Relaxed structures: SnGeSeTe

Sheets with different numbers of (001) layers were taken from layered SnGeSeTe, stacked as in the bulk. Indices refer to the conventional cell of the ordered crystal (Pmc21). Each sheet stands free in vacuum, and its atoms and in-plane lattice relaxed.

SnGeSeTe (Pmc21), relaxed in rev-vdW-DF2 (VASP):
{"group": "Pmc2_1", "cell": {"a": 4.142, "b": 4.732, "c": 11.469}, "sites": [["Ge", "2a", 0, 0.0987, 0.6159], ["Se", "2b", 0.5, 0.2454, 0.1445], ["Sn", "2b", 0.5, 0.3191, 0.3878], ["Te", "2a", 0, 0.2419, 0.8518]]}

A sheet of SnGeSeTe (Pmc21), 1 layer, relaxed in rev-vdW-DF2 (VASP):
4
Lattice="4.2014 0 0 0 4.6601 0 0 0 16.1298" pbc="T T F"
Ge 0 0.542 6.716
Se 2.101 3.511 6.663
Te 0 1.037 9.442
Sn 2.101 3.177 9.355

A sheet of SnGeSeTe (Pmc21), 2 layers, relaxed in rev-vdW-DF2 (VASP):
8
Lattice="4.1701 0 0 0 4.7227 0 0 0 21.8574" pbc="T T F"
Ge 0 0.524 6.595
Se 2.085 3.585 6.804
Te 0 1.13 9.283
Sn 2.085 3.231 9.548
Ge 0 4.211 12.297
Se 2.085 1.148 12.501
Te 0 3.592 15.024
Sn 2.085 1.469 15.211

A sheet of SnGeSeTe (Pmc21), 3 layers, relaxed in rev-vdW-DF2 (VASP):
12
Lattice="4.156 0 0 0 4.7334 0 0 0 27.585" pbc="T T F"
Ge 0 0.541 6.604
Se 2.078 3.616 6.842
Te 0 1.159 9.29
Sn 2.078 3.255 9.596
Ge 0 4.266 12.23
Se 2.078 1.156 12.567
Te 0 3.575 14.946
Sn 2.078 1.493 15.336
Ge 0 0.455 17.993
Se 2.078 3.529 18.207
Te 0 1.081 20.726
Sn 2.078 3.205 20.921
